Trigonal MnCr2SnO6 from first principles

The starting structure is a calculated one from the Alexandria database (agm004949077).

r2SCAN: meta-GGA DFT (VASP), gave the structure
HSE06: hybrid DFT (VASP), at the r2SCAN geometry
PBEsol: plane-wave DFT (VASP), relaxed for itself

Computing times, on virtual CPUs of a shared AMD EPYC server
Method | k-points | One run
r2SCAN (VASP) | 8×8×8 | not given
r2SCAN (GPAW) | 8×8×8 | 21 min on 8 CPUs
PBEsol (VASP) | 8×8×8 | not given
TPSS (VASP) | 8×8×8 | not given
SCAN0 (VASP) | 4×4×4 | not given
HSE06 (VASP) | 4×4×4 | not given
PBEsol+DMFT (w2dynamics) | 8×8×8 | not given
One run is the wall time to compute the 10-atom cell from scratch, at fixed geometry with those k-points, plus any analysis of its bands, orbitals and charges, which differs between methods. DMFT's k-points and times are for primitive cells, which can have fewer atoms, and one run covers its bands and all the iterations of its loop.

The formation energy's elemental references include antiferromagnetic fcc Mn. Bulk MnCr2SnO6 was computed with one antiparallel order, which can lower its symmetry. At its relaxed geometry under PBEsol, the parallel order ends about 95 meV per magnetic atom higher, and no other order was tried.

data_MnCr2SnO6
_symmetry_space_group_name_H-M 'R3'
_symmetry_Int_Tables_number 146
_cell_length_a 5.177
_cell_length_b 5.177
_cell_length_c 13.839
_cell_angle_alpha 90
_cell_angle_beta 90
_cell_angle_gamma 120
loop_
_atom_site_label
_atom_site_fract_x
_atom_site_fract_y
_atom_site_fract_z
O1 0.3162 0.0207 0.12
O2 0.2996 0.3555 0.2838
Cr1 0 0 0.2138
Cr2 0 0 0.7146
Mn1 0 0 0.0012
Sn1 0 0 0.5098

At 0 K, the machine-learned potential SevenNet-0 finds no imaginary vibration in a supercell of 80 atoms.

Property | r2SCAN | HSE06 | PBEsol
Band gap (eV) | 1.41 | 3.21 | 0.71
Formation energy (eV/atom) | −2.141 | n/a | −1.769
Spin moment per atom (μB) | 0.10 | 0.10 | 0.10
Volume per atom (Å³) | 10.71 | n/a | 10.50
Harmonic-mean electron mass (m_e) | 1.536 | n/a | n/a

In r2SCAN the valence edge is mainly Mn d; the conduction edge is mainly Cr d. SCAN0 typically makes a semiconductor's gap 0.7 eV too wide. The hybrid SCAN0 in the program VASP disagrees on the band gap, giving 4.38 eV. Dynamical mean-field theory (PBEsol+DMFT in w2dynamics; U = 5.7 eV and J = 0.7 eV on Cr d; U = 6.8 eV and J = 0.76 eV on Mn d; a static U of 8 eV on O p) describes the paramagnet at 600 K. Such results depend on U and J, and a gap is typically 0.6 eV off. The paramagnet is an insulator, whose states are 78% Cr and Mn d just below the gap and 75% just above. It has a gap of about 2.8 eV and unscreened d moments of up to 4.8 μB.